Relaxed structures: InGaZnO4

In InGaZnO4, one Zn atom in 4 was replaced by Li, Al or Sb. All runs used one cell of 28 atoms, in which the atoms and the lattice relaxed.

Li substituting for Zn in InGaZnO4 (R3m), 1 in 4, relaxed in PBEsol (Quantum ESPRESSO):
{"group": "R3m", "cell": {"a": 6.613, "c": 25.708}, "sites": [["Ga", "3a", 0, 0, 0.7853], ["Ga", "9b", 0.0009, 0.5005, 0.7878], ["In", "3a", 0, 0, 0.0035], ["In", "9b", 0.0032, 0.5016, 0.002], ["Li", "3a", 0, 0, 0.2193], ["O", "3a", 0, 0, 0.1229], ["O", "3a", 0, 0, 0.2953], ["O", "3a", 0, 0, 0.7095], ["O", "3a", 0, 0, 0.8644], ["O", "9b", 0.0016, 0.5008, 0.7116], ["O", "9b", 0.1677, 0.3354, 0.6281], ["O", "9b", 0.168, 0.336, 0.4545], ["O", "9b", 0.1707, 0.3415, 0.1974], ["Zn", "9b", 0.0023, 0.5012, 0.2184]]}

Al substituting for Zn in InGaZnO4 (R3m), 1 in 4, relaxed in PBEsol (Quantum ESPRESSO):
{"group": "R3m", "cell": {"a": 6.646, "c": 25.641}, "sites": [["Al", "3a", 0, 0, 0.7825], ["Ga", "3a", 0, 0, 0.2123], ["Ga", "9b", 0.0002, 0.5001, 0.2142], ["In", "3a", 0, 0, 0.9987], ["In", "9b", 0.0011, 0.5006, 0.9987], ["O", "3a", 0, 0, 0.1357], ["O", "3a", 0, 0, 0.2876], ["O", "3a", 0, 0, 0.7113], ["O", "3a", 0, 0, 0.877], ["O", "9b", 0.0039, 0.5019, 0.2899], ["O", "9b", 0.1675, 0.335, 0.0389], ["O", "9b", 0.1696, 0.3392, 0.2076], ["O", "9b", 0.1797, 0.3594, 0.4668], ["Zn", "9b", 0.0012, 0.5006, 0.7821]]}

Sb substituting for Zn in InGaZnO4 (R3m), 1 in 4, relaxed in PBEsol (Quantum ESPRESSO):
{"group": "R3m", "cell": {"a": 6.687, "c": 26.5}, "sites": [["Ga", "3a", 0, 0, 0.2132], ["Ga", "9b", 0.0059, 0.503, 0.2163], ["In", "3a", 0, 0, 0.0003], ["In", "9b", 0.0038, 0.5019, 0.9943], ["O", "3a", 0, 0, 0.1369], ["O", "3a", 0, 0, 0.2883], ["O", "3a", 0, 0, 0.6962], ["O", "3a", 0, 0, 0.8715], ["O", "9b", 0.0014, 0.5007, 0.8809], ["O", "9b", 0.0242, 0.5121, 0.1394], ["O", "9b", 0.1684, 0.3368, 0.0382], ["O", "9b", 0.1725, 0.345, 0.6221], ["Sb", "3a", 0, 0, 0.7828], ["Zn", "9b", 0.0038, 0.5019, 0.7791]]}
